Relaxed structures: In2GaAlSe6

In In2GaAlSe6, a fraction x of the In atoms was replaced by Sc. Every composition used one cell of 10 atoms with 2 of these sites, and the atoms and the lattice relaxed.

ScInGaAlSe6 (R3), relaxed in PBEsol (VASP):
{"group": "R3", "cell": {"a": 6.643, "c": 17.789}, "sites": [["Al", "3a", 0, 0, 0.3465], ["Ga", "3a", 0, 0, 0.1469], ["In", "3a", 0, 0, 0.8562], ["Sc", "3a", 0, 0, 0.6567], ["Se", "9b", 0.0139, 0.2974, 0.2497], ["Se", "9b", 0.0145, 0.6712, 0.4149]]}

Sc2GaAlSe6 (R3), relaxed in PBEsol (VASP):
{"group": "R3", "cell": {"a": 6.594, "c": 17.792}, "sites": [["Al", "3a", 0, 0, 0.3441], ["Ga", "3a", 0, 0, 0.1481], ["Sc", "3a", 0, 0, 0.6534], ["Sc", "3a", 0, 0, 0.8478], ["Se", "9b", 0.0191, 0.6763, 0.4176], ["Se", "9b", 0.0374, 0.3689, 0.918]]}
